Relaxed structures: Al2AsSb

In Al2AsSb, every Al atom was replaced by Ga or In. Each began in the structure of Al2AsSb, and the atoms and the lattice relaxed within its symmetry.

Al2AsSb (P-4m2), relaxed in RPBE (SIESTA):
{"group": "P-4m2", "cell": {"a": 4.266, "c": 6.035}, "sites": [["Al", "2g", 0, 0.5, 0.2676], ["As", "1d", 0, 0, 0.5], ["Sb", "1b", 0.5, 0.5, 0]]}

Ga2AsSb (P-4m2), relaxed in RPBE (SIESTA):
{"group": "P-4m2", "cell": {"a": 4.307, "c": 6.086}, "sites": [["As", "1d", 0, 0, 0.5], ["Ga", "2g", 0, 0.5, 0.2661], ["Sb", "1b", 0.5, 0.5, 0]]}

Ga2AsSb (P-4m2), held on the lattice of Al2AsSb, relaxed in r2SCAN (our DFT code):
{"group": "P-4m2", "cell": {"a": 4.191, "c": 5.933}, "sites": [["As", "1d", 0, 0, 0.5], ["Ga", "2g", 0, 0.5, 0.267], ["Sb", "1b", 0.5, 0.5, 0]]}

Ga2AsSb (P-4m2), held on the lattice of Al2AsSb, relaxed in PBE (our DFT code):
{"group": "P-4m2", "cell": {"a": 4.226, "c": 5.98}, "sites": [["As", "1d", 0, 0, 0.5], ["Ga", "2g", 0, 0.5, 0.267], ["Sb", "1b", 0.5, 0.5, 0]]}

Ga2AsSb (P-4m2), held on the lattice of Al2AsSb, relaxed in RPBE (SIESTA):
{"group": "P-4m2", "cell": {"a": 4.266, "c": 6.036}, "sites": [["As", "1d", 0, 0, 0.5], ["Ga", "2g", 0, 0.5, 0.2664], ["Sb", "1b", 0.5, 0.5, 0]]}
